Ca2HfZrN4 (P2/m)

This crystal was modelled from Mg2HfZrN4 (P2/m) by replacing Mg by Ca.

How was it computed?
We optimised the atoms and lattice with plane-wave HSE06 in our DFT code, keeping the symmetry. For comparison we relaxed it with r2SCAN (our DFT code), the machine-learned potential PET-OMat-S and MS-PBEl (VASP).

Computing times, on virtual CPUs of a shared Intel Xeon server
Method | k-points | One run
HSE06 (our DFT code) | 4×7×4 | 2.1 min on 2 CPUs
r2SCAN (our DFT code) | 5×8×5 | 1.9 min on 1 CPU
MS-PBEl (VASP) | 5×8×5 | not given
DD-r2SCANH (our DFT code) | 3×5×3 | 92 s on 1 CPU
PET-OMat-S | n/a | under 1 s on 1 CPU
One run is the wall time to compute the 8-atom cell from scratch, at fixed geometry with those k-points, plus any analysis of its bands, orbitals and charges, which differs between methods. One run of DD-r2SCANH (our DFT code) leaves out the run for its permittivity. Semilocal runs correct the energies, forces and stresses of HSE06 (our DFT code) for a coarse k-mesh, and a single run's time leaves them out.

MS-PBEl is a meta-GGA “made simple”, meant for molecules on metals. MS-PBEl typically makes a semiconductor's gap 0.7 eV too narrow.

Where are the atoms?
data_Ca2HfZrN4
_symmetry_space_group_name_H-M 'P2/m'
_symmetry_Int_Tables_number 10
_cell_length_a 5.697
_cell_length_b 3.289
_cell_length_c 5.901
_cell_angle_alpha 90
_cell_angle_beta 108.78
_cell_angle_gamma 90
loop_
_atom_site_label
_atom_site_fract_x
_atom_site_fract_y
_atom_site_fract_z
N1 0.2365 0 0.7132
N2 0.261 0.5 0.2868
Ca1 0 0 0
Ca2 0.5 0.5 0
Zr1 0.5 0 0.5
Hf1 0 0.5 0.5

Ca has 6 N at 2.48 to 2.49 Å; Hf has 6 N at 2.24 Å; Zr has 6 N at 2.24 to 2.25 Å.

What does the calculation predict?
Property | HSE06 | r2SCAN | PET-OMat-S | MS-PBEl
Band gap (eV) | 1.42 | 0.83 | n/a | 0.76
Formation energy (eV/atom) | −1.624 | −1.794 | −1.621 | −1.487
Volume per atom (Å³) | 13.08 | 13.13 | 13.28 | 13.33
Bulk modulus (GPa) | n/a | n/a | 161 | n/a
Harmonic-mean hole mass (m_e) | n/a | 0.40 | n/a | 0.40
Shear modulus (GPa) | n/a | n/a | 124 | n/a

In HSE06 the gap is nearly direct. LDA in the program VASP disagrees on the band gap, giving 0.29 eV. Local-orbital PBEsol in the program SIESTA disagrees on the band gap, giving 0.34 eV.

What is known of its stability?
At 0 K, HSE06 finds no imaginary vibration at the zone centre.